Relaxed structures: Sr2LuBiO6

One point defect at a time was put into Sr2LuBiO6: Lu-on-Sr antisite; Bi-on-Sr antisite; Sr interstitial. The perfect cell has 30 atoms. Its lattice was held, and the atoms relaxed.

Sr2LuBiO6 (C2/m), relaxed in r2SCAN+D4:
{"group": "C2/m", "cell": {"a": 10.155, "b": 5.894, "c": 5.919, "beta": 125.26}, "sites": [["Bi", "2d", 0, 0.5, 0.5], ["Lu", "2a", 0, 0, 0], ["O", "4i", 0.2438, 0.5, 0.8368], ["O", "8j", 0.0524, 0.2532, 0.3086], ["Sr", "4i", 0.2488, 0, 0.7346]]}

A neutral Lu-on-Sr antisite in Sr2LuBiO6 (C2/m), 30-atom cell, spin-polarized, relaxed in r2SCAN:
30
Lattice="-3.4185 0 4.8456 6.7573 0 4.8385 5.0879 8.8614 -0.0035" pbc="T T T"
Sr 1.69 2.756 1.257
O 4.587 7.549 1.757
Bi 3.393 5.913 2.406
Bi 3.392 0 2.466
O 2.337 4.269 3.165
O 1.832 1.34 3.43
O 6.92 7.522 3.427
Lu 0.085 0 3.484
O 2.127 7.231 3.478
Sr 5.133 3.137 3.557
O -0.387 3.155 4.05
O 4.701 5.707 4.046
O 4.717 0 4.16
Lu 6.742 0 4.84
Lu 1.692 2.965 4.84
Lu 6.78 5.896 4.836
O -1.225 0 5.272
O 3.749 2.738 5.616
O 8.837 6.124 5.613
O 6.335 4.169 6.103
O 1.247 4.693 6.107
Sr 3.359 6.105 6.099
Sr 3.295 0 6.166
O 1.083 1.658 6.447
O 6.171 7.203 6.443
O 6.256 1.313 6.599
Bi 5.062 2.948 7.248
O 4.007 4.592 8.007
O 3.796 1.63 8.32
Sr 6.803 5.724 8.399

A neutral Lu-on-Sr antisite in Sr2LuBiO6 (C2/m), 30-atom cell, spin-polarized, relaxed in PBEsol:
30
Lattice="-3.4071 0 4.8312 6.7373 0 4.826 5.0722 8.8372 -0.0026" pbc="T T T"
Sr 1.678 2.741 1.26
O -0.486 1.303 1.758
O 4.586 7.535 1.755
Bi 3.382 5.896 2.396
Bi 3.383 0 2.462
O 2.315 4.247 3.148
O 1.816 1.338 3.411
O 6.888 7.499 3.408
Lu 0.084 0 3.476
Sr 5.123 3.136 3.54
O 2.105 7.219 3.465
O -0.389 3.155 4.059
O 4.683 5.682 4.056
O 4.698 0 4.169
Lu 6.718 0 4.826
Lu 1.69 2.954 4.826
Lu 6.762 5.884 4.824
O -1.227 0 5.274
O 3.744 2.717 5.576
O 8.816 6.12 5.574
O 6.339 4.163 6.088
O 1.266 4.674 6.091
Sr 3.343 6.096 6.088
Sr 3.284 0 6.157
O 1.096 1.656 6.433
O 6.168 7.181 6.43
Bi 5.047 2.942 7.225
O 3.98 4.591 7.976
O 3.77 1.619 8.294
Sr 6.788 5.701 8.369

A neutral Lu-on-Sr antisite in Sr2LuBiO6 (C2/m), 30-atom cell, spin-polarized, relaxed in r2SCAN+D4:
30
Lattice="-3.4128 0 4.8365 6.7422 0 4.8268 5.0775 8.8414 -0.0048" pbc="T T T"
Sr 1.687 2.749 1.254
O 4.578 7.531 1.752
Bi 3.385 5.9 2.399
Bi 3.384 0 2.461
O 2.331 4.259 3.156
O 1.827 1.337 3.422
O 6.904 7.504 3.418
Lu 0.083 0 3.479
Sr 5.122 3.13 3.548
O 2.12 7.215 3.47
O -0.388 3.147 4.044
O 4.689 5.695 4.039
O 4.704 0 4.154
Lu 6.726 0 4.829
Lu 1.688 2.959 4.829
Lu 6.765 5.882 4.824
O -1.224 0 5.262
O 3.741 2.73 5.601
O 8.819 6.111 5.596
O 6.322 4.158 6.089
O 1.245 4.683 6.094
Sr 3.352 6.092 6.085
Sr 3.284 0 6.153
O 1.081 1.655 6.434
O 6.158 7.186 6.429
O 6.243 1.31 6.583
Bi 5.05 2.941 7.231
O 3.995 4.583 7.988
O 3.785 1.626 8.301
Sr 6.787 5.712 8.38

A neutral Bi-on-Sr antisite in Sr2LuBiO6 (C2/m), 30-atom cell, relaxed in r2SCAN:
30
Lattice="-3.4185 0 4.8456 6.7573 0 4.8385 5.0879 8.8614 -0.0035" pbc="T T T"
Sr 1.693 2.744 1.243
O 4.586 7.508 1.689
Bi 3.387 5.9 2.399
Bi 3.421 0 2.457
O 2.326 4.27 3.16
O 1.887 1.358 3.434
O 6.975 7.504 3.431
Bi 0.116 0 3.455
O 2.146 7.241 3.462
Sr 5.136 3.133 3.552
O -0.384 3.164 4.039
O 4.704 5.698 4.035
O 4.719 0 4.176
Lu 1.693 2.985 4.844
Lu 6.781 5.876 4.841
O -1.435 0 5.621
O 3.75 2.754 5.604
O 8.838 6.108 5.601
O 6.34 4.174 6.108
O 1.252 4.687 6.112
Sr 3.363 6.118 6.085
Sr 3.295 0 6.151
O 1.088 1.664 6.428
O 6.176 7.198 6.424
O 6.255 1.354 6.531
Bi 5.056 2.962 7.241
O 3.996 4.592 8.002
O 3.815 1.621 8.304
Sr 6.805 5.729 8.394
Lu 3.318 0 9.662

A neutral Bi-on-Sr antisite in Sr2LuBiO6 (C2/m), 30-atom cell, relaxed in PBEsol:
30
Lattice="-3.4071 0 4.8312 6.7373 0 4.826 5.0722 8.8372 -0.0026" pbc="T T T"
Sr 1.682 2.735 1.249
O 4.586 7.488 1.679
Bi 3.373 5.884 2.391
Bi 3.41 0 2.455
O 2.3 4.251 3.15
O 1.885 1.36 3.418
O 2.117 7.231 3.444
O 6.957 7.477 3.415
Bi 0.1 0 3.461
Sr 5.123 3.132 3.534
O 4.687 5.684 4.047
O -0.386 3.153 4.05
O 4.695 0 4.181
Lu 1.69 2.974 4.833
Lu 6.762 5.864 4.83
O -1.409 0 5.571
O 3.743 2.741 5.564
O 8.816 6.097 5.561
Sr 3.278 0 6.14
O 6.343 4.175 6.104
O 1.27 4.662 6.107
Sr 3.347 6.102 6.078
O 1.104 1.656 6.417
O 6.176 7.181 6.414
O 6.252 1.349 6.508
Bi 5.038 2.954 7.22
O 3.965 4.586 7.979
O 3.782 1.606 8.272
Sr 6.788 5.705 8.363
Lu 3.304 0 9.634

A neutral Bi-on-Sr antisite in Sr2LuBiO6 (C2/m), 30-atom cell, relaxed in r2SCAN+D4:
30
Lattice="-3.4128 0 4.8365 6.7422 0 4.8268 5.0775 8.8414 -0.0048" pbc="T T T"
Sr 1.69 2.737 1.24
O 4.576 7.491 1.684
Bi 3.379 5.887 2.392
Bi 3.413 0 2.452
O 2.32 4.259 3.151
O 1.882 1.356 3.426
O 6.96 7.486 3.421
Bi 0.111 0 3.454
Sr 5.124 3.125 3.542
O 2.139 7.225 3.455
O -0.385 3.157 4.032
O 4.693 5.685 4.027
O 4.707 0 4.171
Lu 1.689 2.979 4.833
Lu 6.767 5.862 4.829
O -1.432 0 5.609
O 3.741 2.745 5.589
O 8.819 6.096 5.584
Sr 3.285 0 6.139
O 6.328 4.164 6.093
O 1.25 4.678 6.098
Sr 3.355 6.105 6.071
O 1.084 1.662 6.414
O 6.162 7.18 6.409
O 6.241 1.351 6.515
Bi 5.044 2.954 7.224
O 3.985 4.582 7.983
O 3.804 1.616 8.286
Sr 6.789 5.717 8.374
Lu 3.308 0 9.642

A neutral Sr interstitial in Sr2LuBiO6 (C2/m), 30-atom cell, relaxed in r2SCAN:
31
Lattice="-3.4185 0 4.8456 6.7573 0 4.8385 5.0879 8.8614 -0.0035" pbc="T T T"
Lu 0.054 0.065 0.037
Sr 1.704 3.105 1.011
O 4.194 7.477 1.259
Bi 3.328 5.898 2.302
O 2.005 7.326 3.122
O 7.823 6.74 3.163
O 2.421 4.307 3.316
Sr 4.955 8.678 3.533
Sr 4.713 3.124 3.607
O 7.09 3.909 3.554
O -0.291 3.385 3.823
O 4.732 6.036 3.823
O 5.017 0.651 3.935
O 1.972 0.98 4.018
Lu 6.667 5.745 4.647
Lu 1.533 2.934 4.761
Sr 8.764 7.903 5.021
O 3.578 8.183 5.498
O 8.685 5.557 5.602
O 3.541 2.83 5.787
O 6.508 7.542 5.92
Sr 3.394 5.738 5.983
O 5.79 4.52 6.165
O 1.212 4.646 6.162
O 6.556 1.619 6.353
O 0.468 1.985 6.355
Sr 2.616 0.773 6.757
Bi 4.813 8.805 7.048
Bi 5.089 2.886 7.222
Sr 6.819 5.758 8.06
O 4.531 1.213 8.284

A neutral Sr interstitial in Sr2LuBiO6 (C2/m), 30-atom cell, relaxed in PBEsol:
31
Lattice="-3.4071 0 4.8312 6.7373 0 4.826 5.0722 8.8372 -0.0026" pbc="T T T"
Lu 0.051 0.059 0.033
Sr 1.704 3.11 1.004
O 4.171 7.494 1.285
Bi 3.313 5.884 2.295
O 7.804 6.738 3.161
O 2.402 4.266 3.273
O 7.064 3.901 3.548
Sr 4.937 8.648 3.528
Sr 4.702 3.127 3.587
O -0.292 3.368 3.83
O 4.715 6.003 3.83
O 4.986 0.64 3.91
O 1.961 0.958 4.036
Lu 6.648 5.737 4.641
Lu 1.536 2.928 4.747
Sr 8.735 7.885 5.019
O 8.678 5.544 5.545
O 3.566 8.135 5.459
O 3.533 2.826 5.751
O 6.492 7.522 5.916
Sr 3.408 5.726 5.983
O 1.236 4.653 6.126
O 5.789 4.521 6.16
O 6.569 1.613 6.332
O 0.477 2.006 6.355
Sr 2.597 0.771 6.733
Bi 4.783 8.8 7.036
Bi 5.079 2.868 7.197
O 8.7 7.295 7.943
Sr 6.784 5.733 8.055
O 4.514 1.18 8.241

A neutral Sr interstitial in Sr2LuBiO6 (C2/m), 30-atom cell, relaxed in r2SCAN+D4:
31
Lattice="-3.4128 0 4.8365 6.7422 0 4.8268 5.0775 8.8414 -0.0048" pbc="T T T"
Lu 0.056 0.064 0.037
Sr 1.7 3.1 1.01
O 4.182 7.465 1.257
Bi 3.317 5.888 2.295
O 7.801 6.724 3.151
O 2.409 4.297 3.303
O 7.073 3.897 3.546
Sr 4.95 8.656 3.522
Sr 4.701 3.121 3.595
O -0.292 3.377 3.819
O 4.719 6.018 3.814
O 5.006 0.659 3.929
O 1.97 0.972 4.018
Lu 6.651 5.732 4.637
Lu 1.53 2.925 4.75
Sr 8.741 7.894 5.002
O 3.572 8.155 5.477
O 8.67 5.548 5.577
O 3.534 2.827 5.773
O 6.491 7.527 5.908
Sr 3.386 5.719 5.97
O 1.207 4.638 6.145
O 5.781 4.511 6.155
O 6.55 1.613 6.343
O 0.463 1.983 6.343
Sr 2.611 0.772 6.746
Bi 4.802 8.783 7.025
Bi 5.08 2.877 7.206
O 8.734 7.311 7.941
Sr 6.799 5.744 8.054
O 4.525 1.206 8.266
